Relaxed structures: Ba4Ta2O9

In Ba4Ta2O9, one Ta atom in 4 was replaced by Sc, Mn or Pb. All runs used one cell of 30 atoms, in which the atoms and the lattice relaxed.

Ba4Ta2O9 (P63/m), relaxed in HSEsol (our DFT code):
{"group": "P6_3/m", "cell": {"a": 6.03, "c": 16.404}, "sites": [["Ba", "2a", 0, 0, 0.25], ["Ba", "2b", 0, 0, 0], ["Ba", "4f", "1/3", "2/3", 0.1347], ["O", "6h", 0.0462, 0.5738, 0.75], ["O", "12i", 0.106, 0.3551, 0.6087], ["Ta", "4f", "1/3", "2/3", 0.6596]]}

Sc substituting for Ta in Ba4Ta2O9 (P63/m), 1 in 4, spin-polarized, relaxed in r2SCAN (our DFT code):
30
Lattice="6.1047 0 0 -3.0524 5.2868 0 0 0 16.6088" pbc="T T T"
Ba 0 0 0.005
O 4.254 0.572 1.783
O 1.421 1.316 1.783
O 3.482 3.398 1.783
Ba 0 3.525 2.202
Ta 3.052 1.762 2.631
Ba 0 0 4.139
O 2.749 0.246 4.124
O 4.517 2.257 4.124
O 1.891 2.783 4.124
Ta 3.052 1.762 5.62
Ba 0 3.525 6.048
O 4.264 0.574 6.456
O 1.418 1.307 6.456
O 3.475 3.406 6.456
Ba 0 0 8.275
O -0.52 1.787 10.104
O 1.765 3.943 10.104
O -1.245 4.844 10.104
Ba 3.052 1.762 10.568
Sc 0 3.525 11.011
Ba 0 0 12.407
O 1.199 2.496 12.527
O -1.49 3.001 12.527
O 0.291 5.077 12.527
Ta 0 3.525 13.974
Ba 3.052 1.762 14.47
O -0.394 1.883 14.833
O 1.618 4.004 14.833
O -1.224 4.687 14.833

Sc substituting for Ta in Ba4Ta2O9 (P63/m), 1 in 4, spin-polarized, relaxed in PBEsol (our DFT code):
30
Lattice="6.0511 0 0 -3.0255 5.2404 0 0 0 16.536" pbc="T T T"
O 4.221 0.544 1.775
O 1.387 1.313 1.775
O 3.469 3.383 1.775
Ba 0 3.494 2.208
Ta 3.026 1.747 2.615
Ba 0 0 4.124
O 2.711 0.234 4.104
O 4.493 2.231 4.104
O 1.873 2.776 4.104
Ta 3.026 1.747 5.596
Ba 0 3.494 6.007
O 4.229 0.546 6.424
O 1.384 1.305 6.424
O 3.464 3.39 6.424
Ba 0 0 8.252
O -0.521 1.76 10.066
O 1.762 3.909 10.066
O -1.241 4.812 10.066
Ba 3.026 1.747 10.536
Sc 0 3.494 10.948
Ba 0 0 12.316
O 1.173 2.445 12.479
O -1.494 3.002 12.479
O 0.321 5.034 12.479
Ta 0 3.494 13.914
Ba 3.026 1.747 14.38
O -0.432 1.862 14.779
O 1.629 3.935 14.779
O -1.197 4.684 14.779
Ba 0 0 16.532

Sc substituting for Ta in Ba4Ta2O9 (P63/m), 1 in 4, spin-polarized, relaxed in BEEF-vdW (VASP):
30
Lattice="6.1929 0 0 -3.0965 5.3632 0 0 0 16.683" pbc="T T T"
Ba 0 0 0.003
O 4.282 0.561 1.764
O 1.441 1.374 1.764
O 3.566 3.428 1.764
Ba 0 3.575 2.201
Ta 3.096 1.788 2.623
O 2.747 0.257 4.135
O 4.597 2.25 4.135
O 1.945 2.856 4.135
Ba 0 0 4.158
Ta 3.096 1.788 5.653
Ba 0 3.575 6.075
O 4.289 0.561 6.5
O 1.438 1.368 6.5
O 3.562 3.434 6.5
Ba 0 0 8.313
O -0.537 1.826 10.134
O 1.783 3.985 10.134
O -1.246 4.915 10.134
Ba 3.096 1.788 10.591
Sc 0 3.575 11.038
Ba 0 0 12.405
O 1.178 2.492 12.602
O -1.527 3.097 12.602
O 0.349 5.137 12.602
Ta 0 3.575 14.067
Ba 3.096 1.788 14.54
O -0.454 1.939 14.944
O 1.644 4.001 14.944
O -1.19 4.787 14.944

Sc substituting for Ta in Ba4Ta2O9 (P63/m), 1 in 4, spin-polarized, relaxed in r2SCAN+rVV10 (our DFT code):
30
Lattice="6.0804 0 0 -3.0402 5.2658 0 0 0 16.4986" pbc="T T T"
Ba 0 0 0.003
O 4.247 0.571 1.767
O 1.412 1.302 1.767
O 3.462 3.392 1.767
Ba 0 3.511 2.169
Ta 3.04 1.755 2.612
Ba 0 0 4.112
O 2.746 0.238 4.099
O 4.501 2.259 4.099
O 1.873 2.769 4.099
Ta 3.04 1.755 5.589
Ba 0 3.511 6.03
O 4.258 0.574 6.421
O 1.409 1.291 6.421
O 3.454 3.4 6.421
Ba 0 0 8.224
O -0.513 1.773 10.033
O 1.761 3.935 10.033
O -1.248 4.823 10.033
Ba 3.04 1.755 10.479
Sc 0 3.511 10.93
Ba 0 0 12.329
O 1.207 2.493 12.439
O -1.485 2.974 12.439
O 0.278 5.065 12.439
Ta 0 3.511 13.878
Ba 3.04 1.755 14.39
O -0.383 1.868 14.736
O 1.614 4 14.736
O -1.231 4.663 14.736

Mn substituting for Ta in Ba4Ta2O9 (P63/m), 1 in 4, spin-polarized, relaxed in r2SCAN (our DFT code):
30
Lattice="6.0298 0 0 -3.0149 5.222 0 0 0 16.4267" pbc="T T T"
O 4.245 0.587 1.811
O 1.401 1.252 1.811
O 3.398 3.383 1.811
Ba 0 3.481 2.211
Ta 3.015 1.741 2.656
Ba 0 0 4.132
O 2.75 0.222 4.157
O 4.462 2.271 4.157
O 1.832 2.729 4.157
Ta 3.015 1.741 5.641
Ba 0 3.481 6.111
O 4.242 0.589 6.503
O 1.404 1.253 6.503
O 3.398 3.379 6.503
Ba 0 0 8.288
O -0.225 1.941 10.019
O 1.447 4.056 10.019
O -1.221 4.447 10.019
Ba 3.015 1.741 10.383
Mn 0 3.481 10.802
O 1.205 2.542 12.227
O -1.416 2.908 12.227
O 0.211 4.994 12.227
Ba 0 0 12.299
Ta 0 3.481 13.68
Ba 3.015 1.741 14.177
O -0.381 1.84 14.568
O 1.612 3.973 14.568
O -1.231 4.632 14.568
Ba 0 0 16.383

Mn substituting for Ta in Ba4Ta2O9 (P63/m), 1 in 4, spin-polarized, relaxed in PBEsol (our DFT code):
30
Lattice="5.98 0 0 -2.99 5.1788 0 0 0 16.3466" pbc="T T T"
O 4.21 0.557 1.803
O 1.367 1.254 1.803
O 3.392 3.368 1.803
Ba 0 3.453 2.225
Ta 2.99 1.726 2.644
Ba 0 0 4.113
O 2.712 0.211 4.14
O 4.442 2.243 4.14
O 1.816 2.725 4.14
Ta 2.99 1.726 5.619
Ba 0 3.453 6.061
O 4.207 0.559 6.476
O 1.371 1.256 6.476
O 3.392 3.364 6.476
Ba 0 0 8.252
O -0.249 1.921 9.967
O 1.451 4.002 9.967
O -1.201 4.434 9.967
Ba 2.99 1.726 10.342
Mn 0 3.453 10.751
Ba 0 0 12.247
O 1.192 2.499 12.161
O -1.421 2.897 12.161
O 0.229 4.961 12.161
Ta 0 3.453 13.613
Ba 2.99 1.726 14.076
O -0.401 1.812 14.495
O 1.622 3.925 14.495
O -1.22 4.621 14.495
Ba 0 0 16.305

Mn substituting for Ta in Ba4Ta2O9 (P63/m), 1 in 4, spin-polarized, relaxed in BEEF-vdW (VASP):
30
Lattice="6.1193 0 0 -3.0596 5.2994 0 0 0 16.4861" pbc="T T T"
O 4.271 0.572 1.789
O 1.42 1.314 1.789
O 3.488 3.413 1.789
Ba 0 3.533 2.207
Ta 3.06 1.766 2.646
Ba 0 0 4.136
O 2.747 0.233 4.165
O 4.544 2.263 4.165
O 1.888 2.803 4.165
Ta 3.06 1.766 5.667
Ba 0 3.533 6.118
O 4.269 0.575 6.54
O 1.423 1.315 6.54
O 3.487 3.41 6.54
Ba 0 0 8.304
O -0.292 1.98 10.032
O 1.491 4.056 10.032
O -1.199 4.563 10.032
Ba 3.06 1.766 10.442
Mn 0 3.533 10.819
O 1.195 2.532 12.287
O -1.465 2.999 12.287
O 0.27 5.068 12.287
Ba 0 0 12.366
Ta 0 3.533 13.743
Ba 3.06 1.766 14.258
O -0.422 1.886 14.649
O 1.637 3.991 14.649
O -1.216 4.722 14.649
Ba 0 0 16.441

Mn substituting for Ta in Ba4Ta2O9 (P63/m), 1 in 4, spin-polarized, relaxed in r2SCAN+rVV10 (our DFT code):
30
Lattice="6.0038 0 0 -3.0019 5.1994 0 0 0 16.3341" pbc="T T T"
O 4.238 0.588 1.8
O 1.392 1.235 1.8
O 3.375 3.377 1.8
Ba 0 3.466 2.184
Ta 3.002 1.733 2.641
Ba 0 0 4.113
O 2.749 0.213 4.137
O 4.445 2.274 4.137
O 1.812 2.713 4.137
Ta 3.002 1.733 5.614
Ba 0 3.466 6.101
O 4.235 0.59 6.473
O 1.395 1.237 6.473
O 3.375 3.373 6.473
Ba 0 0 8.247
O -0.214 1.927 9.956
O 1.44 4.051 9.956
O -1.226 4.421 9.956
Ba 3.002 1.733 10.298
Mn 0 3.466 10.739
Ba 0 0 12.224
O 1.211 2.536 12.152
O -1.411 2.883 12.152
O 0.2 4.98 12.152
Ta 0 3.466 13.602
Ba 3.002 1.733 14.108
O -0.372 1.824 14.487
O 1.608 3.965 14.487
O -1.236 4.609 14.487
Ba 0 0 16.292

Mn substituting for Ta in Ba4Ta2O9 (P63/m), 1 in 4, spin-polarized, relaxed in HSE06 (our DFT code):
30
Lattice="6.0331 0 0 -3.0166 5.2248 0 0 0 16.3856" pbc="T T T"
O 4.223 0.568 1.8
O 1.397 1.283 1.8
O 3.429 3.373 1.8
Ba 0 3.483 2.216
Ta 3.017 1.742 2.645
Ba 0 0 4.115
O 2.725 0.235 4.147
O 4.467 2.242 4.147
O 1.858 2.748 4.147
Ta 3.017 1.742 5.632
Ba 0 3.483 6.079
O 4.221 0.571 6.494
O 1.401 1.284 6.494
O 3.428 3.37 6.494
Ba 0 0 8.264
O -0.264 1.955 9.993
O 1.456 4.019 9.993
O -1.192 4.476 9.993
Ba 3.017 1.742 10.375
Mn 0 3.483 10.774
O 1.178 2.519 12.194
O -1.424 2.945 12.194
O 0.246 4.986 12.194
Ba 0 0 12.275
Ta 0 3.483 13.647
Ba 3.017 1.742 14.131
O -0.408 1.85 14.533
O 1.618 3.947 14.533
O -1.21 4.653 14.533
Ba 0 0 16.339

Mn substituting for Ta in Ba4Ta2O9 (P63/m), 1 in 4, spin-polarized, relaxed in HSEsol (our DFT code):
30
Lattice="5.9637 0 0 -2.9818 5.1647 0 0 0 16.2927" pbc="T T T"
O 4.198 0.566 1.801
O 1.373 1.246 1.801
O 3.374 3.352 1.801
Ba 0 3.443 2.21
Ta 2.982 1.722 2.637
Ba 0 0 4.098
O 2.712 0.22 4.126
O 4.417 2.239 4.126
O 1.816 2.706 4.126
Ta 2.982 1.722 5.599
Ba 0 3.443 6.046
O 4.194 0.568 6.452
O 1.377 1.248 6.452
O 3.374 3.348 6.452
Ba 0 0 8.226
O -0.237 1.922 9.945
O 1.435 3.999 9.945
O -1.199 4.408 9.945
Ba 2.982 1.722 10.309
Mn 0 3.443 10.719
O 1.183 2.506 12.118
O -1.404 2.887 12.118
O 0.22 4.937 12.118
Ba 0 0 12.196
Ta 0 3.443 13.564
Ba 2.982 1.722 14.033
O -0.391 1.813 14.441
O 1.608 3.919 14.441
O -1.216 4.597 14.441
Ba 0 0 16.247

Pb substituting for Ta in Ba4Ta2O9 (P63/m), 1 in 4, spin-polarized, relaxed in r2SCAN (our DFT code):
30
Lattice="6.1291 0 0 -3.0646 5.308 0 0 0 16.7071" pbc="T T T"
Ba 6.123 0 0.015
O 4.257 0.57 1.786
O 1.421 1.331 1.786
O 3.497 3.407 1.786
Ba -0.006 3.539 2.188
Ta 3.058 1.769 2.628
Ba 6.123 0 4.138
O 2.743 0.255 4.12
O 4.528 2.253 4.12
O 1.904 2.8 4.12
Ta 3.058 1.769 5.623
Ba -0.006 3.539 6.031
O 4.261 0.568 6.452
O 1.417 1.328 6.452
O 3.497 3.411 6.452
Ba 6.123 0 8.273
O -0.501 1.722 10.146
O 1.814 4.018 10.146
O -1.332 4.875 10.146
Ba 3.058 1.769 10.624
Pb -0.006 3.539 11.052
Ba 6.123 0 12.499
O 1.192 2.483 12.672
O -1.52 3.028 12.672
O 0.309 5.105 12.672
Ta -0.006 3.539 14.127
Ba 3.058 1.769 14.56
O -0.443 1.911 14.983
O 1.621 3.974 14.983
O -1.197 4.731 14.983

Pb substituting for Ta in Ba4Ta2O9 (P63/m), 1 in 4, spin-polarized, relaxed in PBEsol (our DFT code):
30
Lattice="6.0854 0 0 -3.0427 5.2701 0 0 0 16.6081" pbc="T T T"
Ba 6.079 0 0.009
O 4.225 0.541 1.775
O 1.389 1.336 1.775
O 3.496 3.394 1.775
Ba -0.006 3.513 2.194
Ta 3.036 1.757 2.611
Ba 6.079 0 4.113
O 2.703 0.245 4.098
O 4.512 2.223 4.098
O 1.895 2.801 4.098
Ta 3.036 1.757 5.594
Ba -0.006 3.513 5.972
O 4.226 0.537 6.418
O 1.385 1.336 6.418
O 3.498 3.397 6.418
Ba 6.079 0 8.228
O -0.534 1.687 10.086
O 1.84 3.969 10.086
O -1.324 4.884 10.086
Ba 3.036 1.757 10.59
Pb -0.006 3.513 10.964
Ba 6.079 0 12.405
O 1.18 2.442 12.599
O -1.527 3.022 12.599
O 0.328 5.077 12.599
Ta -0.006 3.513 14.042
Ba 3.036 1.757 14.453
O -0.467 1.89 14.9
O 1.63 3.926 14.9
O -1.182 4.724 14.9

Pb substituting for Ta in Ba4Ta2O9 (P63/m), 1 in 4, spin-polarized, relaxed in BEEF-vdW (VASP):
30
Lattice="6.2391 0 0 -3.1196 5.4032 0 0 0 16.705" pbc="T T T"
Ba 6.233 0 0.003
O 4.292 0.56 1.752
O 1.449 1.4 1.752
O 3.598 3.443 1.752
Ba -0.006 3.602 2.142
Ta 3.113 1.801 2.604
Ba 6.233 0 4.129
O 2.741 0.273 4.114
O 4.622 2.243 4.114
O 1.976 2.887 4.114
Ta 3.113 1.801 5.638
Ba -0.006 3.602 6.025
O 4.29 0.553 6.476
O 1.444 1.406 6.476
O 3.606 3.444 6.476
Ba 6.233 0 8.278
O -0.568 1.75 10.128
O 1.879 4.042 10.128
O -1.33 5.015 10.128
Ba 3.113 1.801 10.598
Pb -0.006 3.602 11.006
Ba 6.233 0 12.396
O 1.173 2.487 12.696
O -1.562 3.138 12.696
O 0.37 5.181 12.696
Ta -0.006 3.602 14.167
Ba 3.113 1.801 14.584
O -0.504 1.985 15.046
O 1.643 3.98 15.046
O -1.158 4.841 15.046

Pb substituting for Ta in Ba4Ta2O9 (P63/m), 1 in 4, spin-polarized, relaxed in r2SCAN+rVV10 (our DFT code):
30
Lattice="6.0838 0 0 -3.0419 5.2687 0 0 0 16.7181" pbc="T T T"
Ba 6.078 0 0.023
O 4.243 0.571 1.786
O 1.406 1.304 1.786
O 3.459 3.394 1.786
Ba -0.006 3.512 2.179
Ta 3.036 1.756 2.631
Ba 6.078 0 4.126
O 2.738 0.239 4.116
O 4.498 2.257 4.116
O 1.871 2.772 4.116
Ta 3.036 1.756 5.611
Ba -0.006 3.512 6.024
O 4.247 0.569 6.442
O 1.402 1.301 6.442
O 3.458 3.399 6.442
Ba 6.078 0 8.244
O -0.425 1.696 10.156
O 1.776 4.058 10.156
O -1.37 4.783 10.156
Ba 3.036 1.756 10.65
Pb -0.006 3.512 11.095
Ba 6.078 0 12.577
O 1.219 2.485 12.682
O -1.509 2.965 12.682
O 0.271 5.088 12.682
Ta -0.006 3.512 14.135
Ba 3.036 1.756 14.597
O -0.414 1.879 14.986
O 1.613 3.976 14.986
O -1.217 4.683 14.986
